Relaxed structures: Sn

A uniaxial stress strained pure Sn along [001]. Positive strain is tensile. The atoms and the rest of the lattice relaxed, so that the only stress is the imposed one.

Sn (Fd-3m), -1.6% uniaxial strain along [001], relaxed in PBEsol (GPAW):
{"group": "I4_1/amd", "origin": 2, "cell": {"a": 4.638, "c": 6.418}, "sites": [["Sn", "4b", 0, 0.25, 0.375]]}

Sn (Fd-3m), -0.8% uniaxial strain along [001], relaxed in PBEsol (GPAW):
{"group": "I4_1/amd", "origin": 2, "cell": {"a": 4.625, "c": 6.47}, "sites": [["Sn", "4b", 0, 0.25, 0.375]]}

Sn (Fd-3m), +0.8% uniaxial strain along [001], relaxed in PBEsol (GPAW):
{"group": "I4_1/amd", "origin": 2, "cell": {"a": 4.6, "c": 6.575}, "sites": [["Sn", "4b", 0, 0.25, 0.375]]}

Sn (Fd-3m), +1.6% uniaxial strain along [001], relaxed in PBEsol (GPAW):
{"group": "I4_1/amd", "origin": 2, "cell": {"a": 4.588, "c": 6.627}, "sites": [["Sn", "4b", 0, 0.25, 0.375]]}

Sn (Fd-3m), +1.6% uniaxial strain along [001], other dimensions held, relaxed in PBEsol (GPAW):
{"group": "I4_1/amd", "origin": 2, "cell": {"a": 4.612, "c": 6.627}, "sites": [["Sn", "4b", 0, 0.25, 0.375]]}
